Relaxed structures: Mg2Sc3Cu

In Mg2Sc3Cu, one Mg atom in 8 was replaced by Li, Ag or Pb. All runs used one cell of 24 atoms, in which the atoms and the lattice relaxed.

Mg2Sc3Cu (P4/mmm), relaxed in r2SCAN:
{"group": "P4/mmm", "cell": {"a": 3.262, "c": 12.056}, "sites": [["Cu", "1d", 0.5, 0.5, 0.5], ["Mg", "2h", 0.5, 0.5, 0.1828], ["Sc", "1a", 0, 0, 0], ["Sc", "2g", 0, 0, 0.3716]]}

Mg2Sc3Cu (P4/mmm), relaxed in PBEsol:
{"group": "P4/mmm", "cell": {"a": 3.246, "c": 11.843}, "sites": [["Cu", "1d", 0.5, 0.5, 0.5], ["Mg", "2h", 0.5, 0.5, 0.1822], ["Sc", "1a", 0, 0, 0], ["Sc", "2g", 0, 0, 0.3708]]}

Mg2Sc3Cu (P4/mmm), relaxed in HSE06:
{"group": "P4/mmm", "cell": {"a": 3.264, "c": 12.178}, "sites": [["Cu", "1d", 0.5, 0.5, 0.5], ["Mg", "2h", 0.5, 0.5, 0.1827], ["Sc", "1a", 0, 0, 0], ["Sc", "2g", 0, 0, 0.3713]]}

Mg2Sc3Cu (P4/mmm), relaxed in HSE12:
{"group": "P4/mmm", "cell": {"a": 3.259, "c": 12.21}, "sites": [["Cu", "1d", 0.5, 0.5, 0.5], ["Mg", "2h", 0.5, 0.5, 0.1828], ["Sc", "1a", 0, 0, 0], ["Sc", "2g", 0, 0, 0.3715]]}

Li substituting for Mg in Mg2Sc3Cu (P4/mmm), 1 in 8, relaxed in r2SCAN:
{"group": "I4mm", "cell": {"a": 6.564, "c": 23.646}, "sites": [["Cu", "2a", 0, 0, 0.5003], ["Cu", "2a", 0, 0, 0.9985], ["Cu", "4b", 0, 0.5, 0.4997], ["Li", "2a", 0, 0, 0.3406], ["Mg", "2a", 0, 0, 0.1596], ["Mg", "2a", 0, 0, 0.6593], ["Mg", "2a", 0, 0, 0.8415], ["Mg", "4b", 0, 0.5, 0.1591], ["Mg", "4b", 0, 0.5, 0.3412], ["Sc", "8c", 0.2488, 0.2488, 0.4348], ["Sc", "8c", 0.2495, 0.2495, 0.0648], ["Sc", "8c", 0.2496, 0.2496, 0.2505]]}

Li substituting for Mg in Mg2Sc3Cu (P4/mmm), 1 in 8, relaxed in PBEsol:
{"group": "I4mm", "cell": {"a": 6.52, "c": 23.3}, "sites": [["Cu", "2a", 0, 0, 0.5005], ["Cu", "2a", 0, 0, 0.9984], ["Cu", "4b", 0, 0.5, 0.4995], ["Li", "2a", 0, 0, 0.3405], ["Mg", "2a", 0, 0, 0.1598], ["Mg", "2a", 0, 0, 0.6596], ["Mg", "2a", 0, 0, 0.8412], ["Mg", "4b", 0, 0.5, 0.1595], ["Mg", "4b", 0, 0.5, 0.341], ["Sc", "8c", 0.2487, 0.2487, 0.4343], ["Sc", "8c", 0.2493, 0.2493, 0.2507], ["Sc", "8c", 0.2495, 0.2495, 0.065]]}

Li substituting for Mg in Mg2Sc3Cu (P4/mmm), 1 in 8, relaxed in HSE06:
{"group": "I4mm", "cell": {"a": 6.574, "c": 23.831}, "sites": [["Cu", "2a", 0, 0, 0.5002], ["Cu", "2a", 0, 0, 0.9986], ["Cu", "4b", 0, 0.5, 0.4998], ["Li", "2a", 0, 0, 0.3404], ["Mg", "2a", 0, 0, 0.1598], ["Mg", "2a", 0, 0, 0.6594], ["Mg", "2a", 0, 0, 0.8414], ["Mg", "4b", 0, 0.5, 0.1591], ["Mg", "4b", 0, 0.5, 0.3412], ["Sc", "8c", 0.2489, 0.2489, 0.4347], ["Sc", "8c", 0.2495, 0.2495, 0.0649], ["Sc", "8c", 0.2499, 0.2499, 0.2504]]}

Ag substituting for Mg in Mg2Sc3Cu (P4/mmm), 1 in 8, relaxed in r2SCAN:
{"group": "I4mm", "cell": {"a": 6.57, "c": 23.274}, "sites": [["Ag", "2a", 0, 0, 0.3395], ["Cu", "2a", 0, 0, 0.5024], ["Cu", "2a", 0, 0, 0.996], ["Cu", "4b", 0, 0.5, 0.4966], ["Mg", "2a", 0, 0, 0.16], ["Mg", "2a", 0, 0, 0.6607], ["Mg", "2a", 0, 0, 0.8417], ["Mg", "4b", 0, 0.5, 0.1608], ["Mg", "4b", 0, 0.5, 0.342], ["Sc", "8c", 0.2459, 0.2459, 0.4318], ["Sc", "8c", 0.2467, 0.2467, 0.2541], ["Sc", "8c", 0.2491, 0.2491, 0.0643]]}

Ag substituting for Mg in Mg2Sc3Cu (P4/mmm), 1 in 8, relaxed in PBEsol:
{"group": "I4mm", "cell": {"a": 6.529, "c": 22.915}, "sites": [["Ag", "2a", 0, 0, 0.3394], ["Cu", "2a", 0, 0, 0.5025], ["Cu", "2a", 0, 0, 0.9959], ["Cu", "4b", 0, 0.5, 0.4966], ["Mg", "2a", 0, 0, 0.1602], ["Mg", "2a", 0, 0, 0.661], ["Mg", "2a", 0, 0, 0.8415], ["Mg", "4b", 0, 0.5, 0.1612], ["Mg", "4b", 0, 0.5, 0.3417], ["Sc", "8c", 0.2458, 0.2458, 0.4312], ["Sc", "8c", 0.2464, 0.2464, 0.2543], ["Sc", "8c", 0.2491, 0.2491, 0.0646]]}

Ag substituting for Mg in Mg2Sc3Cu (P4/mmm), 1 in 8, relaxed in HSE06:
{"group": "I4mm", "cell": {"a": 6.567, "c": 23.598}, "sites": [["Ag", "2a", 0, 0, 0.3398], ["Cu", "2a", 0, 0, 0.5017], ["Cu", "2a", 0, 0, 0.997], ["Cu", "4b", 0, 0.5, 0.4969], ["Mg", "2a", 0, 0, 0.1598], ["Mg", "2a", 0, 0, 0.6605], ["Mg", "2a", 0, 0, 0.8414], ["Mg", "4b", 0, 0.5, 0.1606], ["Mg", "4b", 0, 0.5, 0.342], ["Sc", "8c", 0.2466, 0.2466, 0.4322], ["Sc", "8c", 0.2471, 0.2471, 0.2537], ["Sc", "8c", 0.2495, 0.2495, 0.0643]]}

Pb substituting for Mg in Mg2Sc3Cu (P4/mmm), 1 in 8, relaxed in r2SCAN:
{"group": "I4mm", "cell": {"a": 6.535, "c": 23.932}, "sites": [["Cu", "2a", 0, 0, 0.5062], ["Cu", "2a", 0, 0, 0.996], ["Cu", "4b", 0, 0.5, 0.4974], ["Mg", "2a", 0, 0, 0.1592], ["Mg", "2a", 0, 0, 0.6582], ["Mg", "2a", 0, 0, 0.8419], ["Mg", "4b", 0, 0.5, 0.1592], ["Mg", "4b", 0, 0.5, 0.342], ["Pb", "2a", 0, 0, 0.342], ["Sc", "8c", 0.248, 0.248, 0.0638], ["Sc", "8c", 0.2494, 0.2494, 0.7522], ["Sc", "8c", 0.2498, 0.2498, 0.9339]]}

Pb substituting for Mg in Mg2Sc3Cu (P4/mmm), 1 in 8, relaxed in PBEsol:
{"group": "I4mm", "cell": {"a": 6.488, "c": 23.621}, "sites": [["Cu", "2a", 0, 0, 0.5059], ["Cu", "2a", 0, 0, 0.9964], ["Cu", "4b", 0, 0.5, 0.4977], ["Mg", "2a", 0, 0, 0.1591], ["Mg", "2a", 0, 0, 0.6584], ["Mg", "2a", 0, 0, 0.8416], ["Mg", "4b", 0, 0.5, 0.1594], ["Mg", "4b", 0, 0.5, 0.3417], ["Pb", "2a", 0, 0, 0.3418], ["Sc", "8c", 0.2482, 0.2482, 0.0641], ["Sc", "8c", 0.2497, 0.2497, 0.752], ["Sc", "8c", 0.2499, 0.2499, 0.9337]]}

Pb substituting for Mg in Mg2Sc3Cu (P4/mmm), 1 in 8, relaxed in HSE06:
{"group": "I4mm", "cell": {"a": 6.546, "c": 24.102}, "sites": [["Cu", "2a", 0, 0, 0.505], ["Cu", "2a", 0, 0, 0.9963], ["Cu", "4b", 0, 0.5, 0.4973], ["Mg", "2a", 0, 0, 0.1597], ["Mg", "2a", 0, 0, 0.6585], ["Mg", "2a", 0, 0, 0.8415], ["Mg", "4b", 0, 0.5, 0.1592], ["Mg", "4b", 0, 0.5, 0.3421], ["Pb", "2a", 0, 0, 0.3421], ["Sc", "8c", 0.2482, 0.2482, 0.0638], ["Sc", "8c", 0.2489, 0.2489, 0.7525], ["Sc", "8c", 0.249, 0.249, 0.9336]]}

Pb substituting for Mg in Mg2Sc3Cu (P4/mmm), 1 in 8, relaxed in HSE12:
{"group": "I4mm", "cell": {"a": 6.54, "c": 24.119}, "sites": [["Cu", "2a", 0, 0, 0.5046], ["Cu", "2a", 0, 0, 0.9963], ["Cu", "4b", 0, 0.5, 0.4972], ["Mg", "2a", 0, 0, 0.1598], ["Mg", "2a", 0, 0, 0.6585], ["Mg", "2a", 0, 0, 0.8415], ["Mg", "4b", 0, 0.5, 0.1592], ["Mg", "4b", 0, 0.5, 0.3422], ["Pb", "2a", 0, 0, 0.3423], ["Sc", "8c", 0.2483, 0.2483, 0.0636], ["Sc", "8c", 0.2488, 0.2488, 0.7527], ["Sc", "8c", 0.2488, 0.2488, 0.9336]]}
